Computed properties of Hf3Zr2S6Se4 (P3m1)

The starting structure is that of HfS2 (P-3m1), with 2/5 of the Hf replaced by Zr and 2/5 of the S replaced by Se in one ordered arrangement.

Method
Our DFT code relaxed the cell in r2SCAN+D3(BJ), with our DFT code's soft PAW datasets, plane waves to 500 eV, Gaussian smearing of 0.02 eV. A copy was also relaxed with the hybrid HSE06+D3(BJ) (our DFT code) and rVV10 (our DFT code).

Computing times, on virtual CPUs of a shared AMD EPYC server
Method | k-points | One run
r2SCAN+D3(BJ) (our DFT code) | 7×7×1 | 69 s on 1 CPU
rVV10 (our DFT code) | 7×7×1 | 44 s on 1 CPU
MGGAC (VASP) | 7×7×1 | not given
r2SCAN+rVV10 (VASP) | 7×7×1 | not given
HISS (our DFT code) | 4×4×1 | 88 s on 2 CPUs
HSE06+D3(BJ) (our DFT code) | 4×4×1 | 71 s on 2 CPUs
One run is the wall time to compute the 15-atom cell from scratch, at fixed geometry with those k-points, plus any analysis of its bands, orbitals and charges, which differs between methods. Semilocal runs correct the energies, forces and stresses of HSE06+D3(BJ) (our DFT code) for a coarse k-mesh, and a single run's time leaves them out.

The formation energy's elemental references include the S8 molecule. HSE06+D3(BJ) (our DFT code): In tests on layered crystals, this functional made a layer's own lattice about 1% too small, and put the layers about 3% too close. The HSE06+D3(BJ) k-mesh is coarse, which can put its gap about 0.05 eV off.

Structure
The crystal is trigonal (P3m1). Its primitive cell in extended XYZ format, in Å:
15
Lattice="3.695 0 0 -1.8475 3.2 0 0 0 29.9848" pbc="T T T"
S 0 2.133 1.348
S 1.848 1.067 10.585
S 1.848 1.067 16.624
S 1.848 1.067 22.473
S 0 2.133 19.483
S 1.848 1.067 28.52
Se 1.848 1.067 4.403
Se 0 2.133 7.562
Se 0 2.133 13.617
Se 0 2.133 25.457
Zr 0 0 11.988
Zr 0 0 18.053
Hf 0 0 29.926
Hf 0 0 5.982
Hf 0 0 23.855

Stability
At 0 K, r2SCAN+D3(BJ) finds no imaginary vibration at the zone centre.

Properties
Property | Method and value
Band gap (eV) | r2SCAN+D3(BJ) gives 0.51, HSE06+D3(BJ) gives 0.73, rVV10 gives 0.19
Formation energy (eV/atom) | r2SCAN+D3(BJ) gives −1.751, HSE06+D3(BJ) gives −1.735, rVV10 gives −1.530
Volume per atom (Å³) | r2SCAN+D3(BJ) gives 23.64, HSE06+D3(BJ) gives 22.26, rVV10 gives 24.06
Bulk modulus (GPa) | HSE06+D3(BJ) gives 45, rVV10 gives 38

In r2SCAN+D3(BJ) the gap is indirect; the valence edge is mainly Se p; the conduction edge is mainly Zr d. The hybrid HISS in our DFT code disagrees on the band gap, giving 1.19 eV.